Relaxed structures: UCoAs2

In UCoAs2, one U atom in 8 was replaced by La, Hf or Ta. All runs used one cell of 32 atoms, in which the atoms and the lattice relaxed.

UCoAs2 (P4/nmm), spin-polarized, relaxed in PBEsol:
{"group": "P4/nmm", "origin": 2, "cell": {"a": 3.912, "c": 8.821}, "sites": [["As", "2a", 0.25, 0.75, 0], ["As", "2c", 0.25, 0.25, 0.6536], ["Co", "2b", 0.25, 0.75, 0.5], ["U", "2c", 0.25, 0.25, 0.2506]]}

UCoAs2 (P4/nmm), spin-polarized, relaxed in r2SCAN (doubtful):
{"group": "P4/nmm", "origin": 2, "cell": {"a": 3.951, "c": 9.207}, "sites": [["As", "2a", 0.25, 0.75, 0], ["As", "2c", 0.25, 0.25, 0.6411], ["Co", "2b", 0.25, 0.75, 0.5], ["U", "2c", 0.25, 0.25, 0.249]]}

La substituting for U in UCoAs2 (P4/nmm), 1 in 8, spin-polarized, relaxed in PBEsol:
{"group": "I4mm", "cell": {"a": 7.853, "c": 17.827}, "sites": [["As", "2a", 0, 0, 0.4256], ["As", "2a", 0, 0, 0.9212], ["As", "4b", 0, 0.5, 0.4222], ["As", "8c", 0.2465, 0.2465, 0.0729], ["As", "8d", 0, 0.2521, 0.2519], ["As", "8d", 0, 0.2611, 0.7547], ["Co", "8d", 0, 0.2492, 0.9967], ["Co", "8d", 0, 0.2551, 0.498], ["La", "2a", 0, 0, 0.6296], ["U", "2a", 0, 0, 0.1271], ["U", "4b", 0, 0.5, 0.1243], ["U", "8c", 0.2492, 0.2492, 0.3766]]}
